Monoclinic Ca2SeS2 from first principles

This crystal was built from Ba2Se3 (P-1) by replacing 66.7% of the Se by S in an ordered pattern, then replacing Ba by Ca.

Method
r2SCAN: meta-GGA DFT (our DFT code), gave the structure
HSE06: hybrid DFT (our DFT code), at the r2SCAN geometry
PBEsol: plane-wave DFT (our DFT code), relaxed for itself

Computing times, on virtual CPUs of a shared Intel Xeon server
Method | k-points | One run
r2SCAN (our DFT code) | 6×6×4 | 1.8 min on 1 CPU
PBEsol (our DFT code) | 6×6×4 | 61 s on 1 CPU
rMGGAC (VASP) | 6×6×4 | not given
HSE06 (our DFT code) | 3×3×2 | 55 s on 1 CPU
RPA@r2SCAN (VASP) | n/a | not given
One run is the wall time to compute the 5-atom cell from scratch, at fixed geometry with those k-points, plus any analysis of its bands, orbitals and charges, which differs between methods. The RPA's time for a cell covers about twenty starts of its program, on the primitive cell and several k-meshes, which count as one run.

A machine-learned potential finds that this structure, once disturbed, distorts and gains at least 35 meV per atom. The formation energy's elemental references include the S8 molecule.

Structure
The crystal is monoclinic (C2/m). Its primitive cell in POSCAR format:
Ca2SeS2
1.0
4.655 0.0779 -0.1036
1.3655 4.4518 0.0514
0.8752 0.4532 5.7877
Se S Ca
1 2 2
Direct
0 0 0
0.2979 0.2979 0.7205
0.7021 0.7021 0.2795
0.3185 0.3185 0.2395
0.6815 0.6815 0.7605

Properties
Property | r2SCAN | HSE06 | PBEsol
Band gap (eV) | 1.22 | 1.80 | 0.87
Formation energy (eV/atom) | −1.764 | n/a | −1.593
Volume per atom (Å³) | 23.91 | n/a | 23.09
Harmonic-mean hole mass (m_e) | 0.60 | n/a | 0.56
Highest TO phonon at Γ (cm⁻¹) | 270 | n/a | 269

In r2SCAN the gap is nearly direct; the valence edge is mainly S p and Se p; the conduction edge is mainly Se p and S p. The cohesive energies that follow leave out zero-point motion and spin-orbit coupling. Auxiliary-field quantum Monte Carlo (AFQMC, in our DFT code with VASP) gives a cohesive energy of 4.19 ± 0.09 eV/atom at the r2SCAN geometry, while PBEsol gives 4.38, r2SCAN gives 4.27, Hartree-Fock gives 2.68 and the RPA on Hartree-Fock's orbitals gives 3.89.

Stability
At 0 K, r2SCAN finds no imaginary vibration at the zone centre, though PBEsol finds almost no stiffness against one strain. The RPA's numerical error is about 5 meV per atom in a crystal with a clear gap and 15 in one without, or at times three times that, so it doesn't resolve smaller differences. In RPA@r2SCAN (VASP), at the r2SCAN geometry, this crystal's formation energy from the elements is −1.779 eV/atom.